Crystal record: Cu4ZnHgGe2Se6Te2 (Amm2)

This crystal was built from Cu2HgGeSe3Te (Cm) by rearranging the Se and Te atoms into a pattern of space group Amm2, then replacing 50% of the Hg by Zn in an ordered pattern.

Method
r2SCAN: meta-GGA DFT (VASP), gave the structure
HSE06: hybrid DFT (VASP), at the r2SCAN geometry

Computing times, on virtual CPUs of a shared Intel Xeon server
Method | k-points | One run
r2SCAN (VASP) | 4×4×3 | not given
r2SCAN (GPAW) | 4×4×3 | 24 min on 8 CPUs
MN15 (VASP) | 2×2×2 | not given
HSE06 (VASP) | 2×2×2 | not given
One run is the wall time to compute the 16-atom cell from scratch, at fixed geometry with those k-points, plus any analysis of its bands, orbitals and charges, which differs between methods.

Spin-orbit coupling is left out of the properties listed below, though the crystal holds Hg and Te.

Structure
The crystal is orthorhombic (Amm2). Its primitive cell in POSCAR format:
Cu4ZnHgGe2Se6Te2
1.0
-4.0853 -4.6037 -3.3333
4.0853 -4.5999 -3.3386
0.0066 -4.8313 6.6645
Cu Ge Se Te Zn Hg
4 2 6 2 1 1
Direct
0.2872 0.7231 0.5008
0.7502 0.2601 0.9928
0.7502 0.2601 0.5008
0.2872 0.7231 0.9928
0.2594 0.2324 0.2468
0.7593 0.7322 0.7468
0.3881 0.3611 0.4912
0.8756 0.3674 0.7468
0.3562 0.8649 0.2468
0.3945 0.8485 0.7468
0.8919 0.3292 0.2468
0.3881 0.3611 0.0024
0.906 0.879 0.9826
0.906 0.879 0.5111
0.262 0.2349 0.7468
0.7584 0.7314 0.2468

Stability
At 0 K, the machine-learned potential PET-OMat-S finds no imaginary vibration at the zone centre. Its r2SCAN energy of mixing from Cu2HgGeSe3Te and Cu2ZnGeSe3Te in the Amm2 structure is +12 meV/atom.

Properties
Property | r2SCAN | HSE06
Band gap (eV) | 0.00 | 0.29
Formation energy (eV/atom) | −0.294 | n/a
Volume per atom (Å³) | 23.89 | n/a

It has no band gap in r2SCAN. MN15 typically makes a semiconductor's gap 1.1 eV too wide. The hybrid MN15 in the program VASP disagrees on the band gap, giving 1.83 eV.